Relaxed structures: VS2

Films of VS2 with (100) faces were cut to different thicknesses. Each has the bulk's composition, and bare surfaces. The in-plane lattice was held at the bulk's, and all atoms relaxed.

The (100) surface of VS2 (P42/mnm), 8.5 Å film, relaxed in PBEsol (Quantum ESPRESSO):
9
Lattice="5.6583 0 0 0 3.1254 0 0 0 21.0121" pbc="T T F"
S 3.713 0 6.403
V 2.9 1.563 7.792
S 1.477 0 8.669
S 4.373 1.563 9.432
V 0 0 10.506
S 1.285 1.563 11.58
S 4.181 0 12.344
V 2.759 1.563 13.22
S 1.945 0 14.609

The (100) surface of VS2 (P42/mnm), 11.3 Å film, relaxed in PBEsol (Quantum ESPRESSO):
12
Lattice="5.6583 0 0 0 3.1254 0 0 0 23.848" pbc="T T F"
S 3.797 0 6.408
V 2.974 1.563 7.79
S 1.535 0 8.641
S 4.441 1.563 9.414
V 0.077 0 10.524
S 1.322 1.563 11.576
S 4.151 0 12.272
V 2.907 1.563 13.324
S 1.612 0 14.434
S 4.364 1.563 15.207
V 0.145 0 16.058
S 0.967 1.563 17.44

The (100) surface of VS2 (P42/mnm), 14.2 Å film, relaxed in PBEsol (Quantum ESPRESSO):
15
Lattice="5.6583 0 0 0 3.1254 0 0 0 26.6839" pbc="T T F"
S 3.648 0 6.396
V 2.874 1.563 7.805
S 1.394 0 8.599
S 4.333 1.563 9.422
V 5.652 0 10.539
S 1.244 1.563 11.567
S 4.079 0 12.251
V 2.829 1.563 13.342
S 1.58 0 14.433
S 4.414 1.563 15.117
V 0.007 0 16.145
S 1.325 1.563 17.261
S 4.264 0 18.085
V 2.784 1.563 18.879
S 2.01 0 20.287

The (100) surface of VS2 (P42/mnm), 17.0 Å film, relaxed in PBEsol (Quantum ESPRESSO):
18
Lattice="5.6583 0 0 0 3.1254 0 0 0 29.5197" pbc="T T F"
S 3.712 0 6.379
V 2.949 1.563 7.794
S 1.497 0 8.631
S 4.421 1.563 9.401
V 0.062 0 10.535
S 1.297 1.563 11.581
S 4.129 0 12.231
V 2.901 1.563 13.354
S 1.666 0 14.445
S 4.496 1.563 15.075
V 0.071 0 16.166
S 1.3 1.563 17.289
S 4.126 0 17.939
V 2.891 1.563 18.984
S 1.591 0 20.119
S 4.326 1.563 20.888
V 0.12 0 21.725
S 0.883 1.563 23.141
